Crystal record: Sc3Ga3AlN7 (Cm)

This crystal was derived from Sc3In3AlN7 (Cm; itself made from ScN by substitution) by replacing In by Ga.

How was it computed?
The geometry is from r2SCAN (VASP, 520 eV cutoff) under symmetry constraints. Values from PBEsol (VASP) and the machine-learned potential PET-MAD-S 1.6 follow a separate relaxation.

Computing times, on virtual CPUs of a shared server
Method | k-points | One run
r2SCAN (VASP) | 8×8×4 | 1.9 min on 12 CPUs
PBEsol (VASP) | 8×8×4 | 3.4 min on 2 CPUs
r2SCAN+rVV10 (VASP) | 8×8×4 | 7.3 min on 6 CPUs
PET-MAD-S 1.6 | n/a | under 1 s on 1 CPU
One run is the wall time to compute the 14-atom cell from scratch, at fixed geometry with those k-points, plus any analysis of its bands, orbitals and charges, which differs between methods.

Where are the atoms?
The crystal is monoclinic (Cm). Its primitive cell in extended XYZ format, in Å:
14
Lattice="-3.0824 0 0 1.5412 6.6688 0.0158 0 -2.7771 -6.9796" pbc="T T T"
N -1.541 1.006 -4.489
N 0 -1.355 -3.424
N 0 2.904 -2.453
N -1.541 0.297 -1.589
N -1.541 4.591 -0.565
N 0 -0.633 -6.382
N 0 3.503 -5.487
Al 0 4.937 -2.003
Sc -1.541 6.636 -0.008
Sc -1.541 3.171 -3.97
Sc -1.541 2.5 -0.976
Ga 0 1.417 -5.968
Ga -1.541 -0.984 -4.962
Ga 0 0.641 -2.98

What is known of its stability?
At 0 K, PET-MAD-S 1.6 finds no imaginary vibration in a supercell of 28 atoms.

What does the calculation predict?
Band gap (eV): r2SCAN gives 1.56, PBEsol gives 1.06
Formation energy (eV/atom): r2SCAN gives −1.176, PBEsol gives −1.106, PET-MAD-S 1.6 gives −1.196
Volume per atom (Å³): r2SCAN gives 10.24, PBEsol gives 10.13, PET-MAD-S 1.6 gives 10.13
Bulk modulus (GPa): PET-MAD-S 1.6 gives 218
Harmonic-mean electron mass (m_e): r2SCAN gives 0.467, PBEsol gives 0.415

In r2SCAN the gap is indirect; the valence edge is mainly N p; the conduction edge is mainly Sc d.